Relaxed structures: In6PAs5

One point defect at a time was put into In6PAs5: P-on-As antisite (site 1 of 5); As vacancy (site 2 of 5); In vacancy (site 6 of 6). The perfect cell has 24 atoms. Its lattice was held, and the atoms relaxed.

In6PAs5 (P1), relaxed in r2SCAN (VASP):
24
Lattice="-0.0003 -4.2903 7.0436 0.0003 -4.2903 -7.0436 11.134 2.1451 -0.0005" pbc="T T T"
As 2.452 -4.291 -6.159
In 9.896 -4.289 -3.598
In 2.465 -4.291 -3.513
In 6.196 -2.146 -3.514
As 1.215 -6.436 -2.634
As 4.947 -4.29 -2.635
As 1.215 -2.146 -2.634
As 8.684 -2.144 -2.647
In 1.177 -6.436 0.016
In 8.719 -6.435 0.012
In 4.95 -4.29 0.007
In 1.177 -2.145 0.016
In 8.719 -2.145 0.012
In 4.95 0 0.007
As 6.217 -6.435 0.883
As 2.452 -4.291 0.884
P 9.888 -4.29 0.867
As 6.217 -2.145 0.883
P 9.888 0 0.867
In 9.895 -4.289 3.446
In 2.464 -4.291 3.53
In 6.196 -2.146 3.53
As 4.946 -4.29 4.408
As 8.684 -2.144 4.396

In6PAs5 (P1), relaxed in PBEsol (VASP):
24
Lattice="-0.0005 -4.2766 7.0181 0.0005 -4.2766 -7.0181 11.0925 2.1383 -0.0008" pbc="T T T"
As 2.443 -4.278 -6.137
In 9.857 -4.277 -3.591
In 2.454 -4.273 -3.502
In 6.174 -2.136 -3.502
As 1.208 -6.412 -2.623
As 4.927 -4.275 -2.625
As 1.208 -2.135 -2.623
As 8.654 -2.139 -2.637
In 1.168 -6.416 0.019
In 8.692 -6.416 0.012
In 4.933 -4.279 0.008
In 1.168 -2.14 0.019
In 8.692 -2.14 0.012
In 4.933 -0.002 0.008
As 6.197 -6.417 0.88
As 2.443 -4.278 0.881
P 9.849 -4.278 0.863
As 6.197 -2.14 0.88
P 9.849 -0.002 0.863
In 9.857 -4.277 3.427
In 2.453 -4.273 3.516
In 6.174 -2.136 3.517
As 4.927 -4.275 4.393
As 8.654 -2.139 4.381

A neutral P-on-As antisite (site 1 of 5) in In6PAs5 (P1), 24-atom cell, relaxed in r2SCAN (VASP):
24
Lattice="-0.0003 -4.2903 7.0436 0.0003 -4.2903 -7.0436 11.134 2.1451 -0.0005" pbc="T T T"
As 2.453 -4.29 -6.155
In 9.87 -4.25 -3.588
In 2.478 -4.282 -3.506
In 6.258 -2.143 -3.481
P 8.695 -2.144 -2.652
As 1.207 -6.426 -2.636
As 4.968 -4.285 -2.631
As 1.195 -2.152 -2.63
In 1.169 -6.438 0.021
In 8.714 -6.436 -0.003
In 4.952 -4.3 0.017
In 1.17 -2.144 0.026
In 8.721 -2.145 -0.046
In 4.952 0.006 0.011
As 6.227 -6.438 0.908
As 2.449 -4.293 0.887
P 9.874 -4.29 0.862
As 6.226 -2.146 0.865
P 9.874 0 0.865
In 2.454 -4.296 3.535
In 9.865 -4.328 3.453
In 6.199 -2.147 3.517
As 4.952 -4.295 4.407
As 8.687 -2.144 4.385

A neutral P-on-As antisite (site 1 of 5) in In6PAs5 (P1), 24-atom cell, relaxed in PBEsol (VASP):
24
Lattice="-0.0005 -4.2766 7.0181 0.0005 -4.2766 -7.0181 11.0925 2.1383 -0.0008" pbc="T T T"
As 2.444 -4.276 -6.133
In 9.831 -4.234 -3.58
In 2.469 -4.268 -3.493
In 6.241 -2.136 -3.466
As 1.199 -6.406 -2.625
As 4.949 -4.271 -2.62
As 1.187 -2.146 -2.618
P 8.666 -2.136 -2.641
In 1.158 -6.417 0.022
In 8.686 -6.416 -0.004
In 4.934 -4.287 0.017
In 1.16 -2.137 0.028
In 8.693 -2.137 -0.048
In 4.934 0.007 0.011
As 6.207 -6.417 0.907
As 2.44 -4.279 0.884
P 9.834 -4.276 0.858
As 6.206 -2.139 0.861
P 9.834 0 0.861
In 9.826 -4.316 3.435
In 2.444 -4.283 3.522
In 6.177 -2.141 3.503
As 4.932 -4.282 4.392
As 8.657 -2.137 4.367

A neutral As vacancy (site 2 of 5) in In6PAs5 (P1), 24-atom cell, spin-polarized, relaxed in r2SCAN (VASP):
23
Lattice="-0.0003 -4.2903 7.0436 0.0003 -4.2903 -7.0436 11.134 2.1451 -0.0005" pbc="T T T"
As 2.647 -4.231 -6.23
In 2.433 -4.26 -3.588
In 9.882 -4.344 -3.628
In 6.151 -2.114 -2.949
As 4.918 -4.372 -2.66
As 1.193 -6.407 -2.646
As 8.732 -2.172 -2.639
As 1.196 -2.129 -2.648
In 1.121 -6.497 0.03
In 1.25 -2.088 0.012
In 8.352 -6.592 0.052
In 5.044 -4.507 0.064
In 8.762 -2.211 0.058
In 5.337 0.441 0.064
As 6.184 -2.104 0.687
P 9.776 -4.448 0.845
As 2.439 -4.321 0.847
P 9.89 -0.015 0.843
In 6.246 -2.13 3.314
In 9.866 -4.286 3.418
In 2.418 -4.269 3.493
As 4.917 -4.148 4.405
As 8.636 -2.166 4.406

A neutral As vacancy (site 2 of 5) in In6PAs5 (P1), 24-atom cell, spin-polarized, relaxed in PBEsol (VASP):
23
Lattice="-0.0005 -4.2766 7.0181 0.0005 -4.2766 -7.0181 11.0925 2.1383 -0.0008" pbc="T T T"
As 2.641 -4.226 -6.205
In 2.416 -4.255 -3.569
In 9.835 -4.321 -3.622
In 6.12 -2.11 -2.813
As 4.896 -4.386 -2.656
As 1.179 -6.394 -2.636
As 8.71 -2.159 -2.617
As 1.188 -2.127 -2.636
In 1.12 -6.479 0.033
In 8.314 -6.532 0.042
In 1.247 -2.091 0.016
In 5.065 -4.549 0.053
In 8.745 -2.187 0.063
In 5.301 0.46 0.057
As 6.156 -2.103 0.63
P 9.744 -4.422 0.844
As 2.457 -4.319 0.837
P 9.844 0.013 0.834
In 6.224 -2.129 3.259
In 9.826 -4.269 3.406
In 2.4 -4.262 3.477
As 4.888 -4.117 4.384
As 8.595 -2.154 4.379

A neutral In vacancy (site 6 of 6) in In6PAs5 (P1), 24-atom cell, relaxed in r2SCAN (VASP):
23
Lattice="-0.0003 -4.2903 7.0436 0.0003 -4.2903 -7.0436 11.134 2.1451 -0.0005" pbc="T T T"
In 9.898 -4.288 -3.659
In 2.433 -4.245 -3.579
In 6.196 -2.139 -3.505
As 1.226 -6.437 -2.646
As 4.933 -4.3 -2.647
As 8.703 -2.141 -2.636
As 1.274 -2.151 -2.433
In 1.201 -6.45 0.014
In 8.774 -6.469 0.045
In 4.884 -4.278 0.016
In 8.783 -2.096 0.036
In 4.851 0.006 0.035
As 2.356 -4.188 0.819
As 2.317 -0.156 0.805
P 10.002 0.008 0.842
As 6.204 -6.436 0.884
P 9.902 -4.283 0.895
As 6.221 -2.13 0.86
In 2.43 -4.344 3.475
In 9.992 -4.287 3.496
In 6.218 -2.147 3.515
As 4.929 -4.276 4.407
As 8.709 -2.143 4.415

A neutral In vacancy (site 6 of 6) in In6PAs5 (P1), 24-atom cell, relaxed in PBEsol (VASP):
23
Lattice="-0.0005 -4.2766 7.0181 0.0005 -4.2766 -7.0181 11.0925 2.1383 -0.0008" pbc="T T T"
In 9.884 -4.275 -3.67
In 2.411 -4.222 -3.598
In 6.18 -2.132 -3.488
As 1.235 -6.417 -2.624
As 4.902 -4.288 -2.635
As 8.684 -2.139 -2.619
As 1.289 -2.142 -2.353
In 1.227 -6.426 0.045
In 4.829 -4.265 0.033
In 4.786 -0.002 0.046
In 8.745 -6.462 0.067
In 8.772 -2.073 0.054
As 2.279 -4.067 0.768
As 6.203 -2.123 0.849
As 2.238 -0.255 0.76
P 10.065 0.013 0.806
As 6.166 -6.424 0.878
P 9.875 -4.271 0.905
In 2.406 -4.342 3.424
In 9.98 -4.272 3.495
In 6.203 -2.142 3.499
As 4.895 -4.263 4.39
As 8.686 -2.128 4.408
